Relaxed structures: In3Te4

One point defect at a time was put into In3Te4: In vacancy (4-fold site); Te-on-In antisite (6-fold site); C interstitial. The perfect cell has 28 atoms. Its lattice was held, and the atoms relaxed.

A neutral In vacancy (4-fold site) in In3Te4 (Fd-3m), 28-atom cell, relaxed in r2SCAN:
{"group": "P-4m2", "cell": {"a": 8.803, "c": 12.45}, "sites": [["In", "1c", 0.5, 0.5, 0.5], ["In", "2g", 0, 0.5, 0.2446], ["In", "4j", 0, 0.2487, 0.6346], ["In", "4k", 0.2256, 0.5, 0.8781], ["Te", "4j", 0, 0.2356, 0.3866], ["Te", "4j", 0, 0.2565, 0.8678], ["Te", "4k", 0.2363, 0.5, 0.6317], ["Te", "4k", 0.2734, 0.5, 0.1177]]}

A neutral In vacancy (4-fold site) in In3Te4 (Fd-3m), 28-atom cell, relaxed in PBEsol:
{"group": "P-4m2", "cell": {"a": 8.729, "c": 12.345}, "sites": [["In", "1c", 0.5, 0.5, 0.5], ["In", "2g", 0, 0.5, 0.2444], ["In", "4j", 0, 0.2478, 0.6363], ["In", "4k", 0.2243, 0.5, 0.8795], ["Te", "4j", 0, 0.2353, 0.3878], ["Te", "4j", 0, 0.2537, 0.8705], ["Te", "4k", 0.235, 0.5, 0.6332], ["Te", "4k", 0.2762, 0.5, 0.1182]]}

A neutral Te-on-In antisite (6-fold site) in In3Te4 (Fd-3m), 28-atom cell, relaxed in r2SCAN:
{"group": "P2/m", "cell": {"a": 8.803, "b": 8.803, "c": 12.45, "beta": 90.0}, "sites": [["In", "1d", 0.5, 0, 0], ["In", "1f", 0, 0.5, 0.5], ["In", "1h", 0.5, 0.5, 0.5], ["In", "2m", 0.2585, 0, 0.376], ["In", "2n", 0.2534, 0.5, 0.1312], ["In", "4o", 0.2476, 0.2498, 0.7484], ["Te", "1a", 0, 0, 0], ["Te", "2m", 0.009, 0, 0.7549], ["Te", "2m", 0.4811, 0, 0.7581], ["Te", "2n", 0.0132, 0.5, 0.7419], ["Te", "2n", 0.4808, 0.5, 0.7407], ["Te", "4o", 0.2494, 0.2649, 0.5067], ["Te", "4o", 0.2569, 0.2424, 0.9934]]}

A neutral Te-on-In antisite (6-fold site) in In3Te4 (Fd-3m), 28-atom cell, relaxed in PBEsol:
{"group": "P2/m", "cell": {"a": 8.729, "b": 8.729, "c": 12.345, "beta": 90.0}, "sites": [["In", "1d", 0.5, 0, 0], ["In", "1f", 0, 0.5, 0.5], ["In", "1h", 0.5, 0.5, 0.5], ["In", "2m", 0.2582, 0, 0.3763], ["In", "2n", 0.2511, 0.5, 0.1312], ["In", "4o", 0.2484, 0.2493, 0.7478], ["Te", "1a", 0, 0, 0], ["Te", "2m", 0.0106, 0, 0.7546], ["Te", "2m", 0.4811, 0, 0.7587], ["Te", "2n", 0.0158, 0.5, 0.7413], ["Te", "2n", 0.4806, 0.5, 0.7416], ["Te", "4o", 0.2494, 0.2661, 0.5066], ["Te", "4o", 0.2558, 0.2408, 0.9924]]}

A neutral C interstitial in In3Te4 (Fd-3m), 28-atom cell, relaxed in r2SCAN (doubtful: the cells may differ in a second way, such as a distortion that only some of them made, so their differences needn't come from the stated change):
29
Lattice="6.225 0 6.225 6.225 0 -6.225 0 12.45 0" pbc="T T T"
In 4.902 4.851 -4.681
Te 4.73 7.961 -4.603
In 7.73 8.01 -4.609
Te 7.7 10.991 -4.61
In 9.125 2.981 -2.753
In 4.304 1.499 -1.819
Te 7.87 7.786 -1.627
Te 4.611 11.015 -1.556
In 7.714 10.693 -1.537
Te 10.77 11.067 -1.468
Te 4.52 4.437 -1.372
In 10.766 8.136 -1.395
Te 7.442 1.358 -1.305
C 4.032 4.126 0.732
Te 4.528 1.997 1.329
Te 1.904 4.64 1.319
Te 10.889 1.584 1.536
Te 7.998 4.643 1.478
Te 7.778 11.014 1.528
In 7.978 1.596 1.584
In 10.862 10.996 1.576
In 4.638 11.282 1.591
Te 4.519 8.172 1.676
In 5.352 5.536 1.796
In 7.827 4.596 4.419
Te 7.594 1.566 4.454
Te 4.753 4.839 4.615
In 7.698 10.797 4.653
Te 7.499 7.724 4.82

A neutral C interstitial in In3Te4 (Fd-3m), 28-atom cell, relaxed in PBEsol (doubtful: the cells may differ in a second way, such as a distortion that only some of them made, so their differences needn't come from the stated change):
29
Lattice="6.1725 0 6.1725 6.1725 0 -6.1725 0 12.3449 0" pbc="T T T"
In 4.902 4.748 -4.652
In 7.665 7.904 -4.568
Te 7.636 10.893 -4.576
Te 4.686 7.855 -4.538
In 9.064 2.97 -2.708
In 4.266 1.483 -1.828
Te 7.779 7.698 -1.589
In 7.635 10.592 -1.521
Te 4.552 10.909 -1.52
Te 10.67 10.996 -1.456
Te 4.534 4.403 -1.382
In 10.657 8.06 -1.365
Te 7.347 1.322 -1.315
C 4.028 4.094 0.711
Te 4.528 1.99 1.316
Te 1.914 4.616 1.29
Te 7.973 4.599 1.409
Te 10.77 1.576 1.486
Te 7.675 10.925 1.531
In 7.846 1.592 1.583
In 10.747 10.877 1.577
In 4.57 11.189 1.585
Te 4.475 8.13 1.693
In 5.343 5.507 1.77
In 7.801 4.589 4.345
Te 7.521 1.563 4.463
Te 4.742 4.839 4.584
In 7.61 10.731 4.626
Te 7.427 7.672 4.768
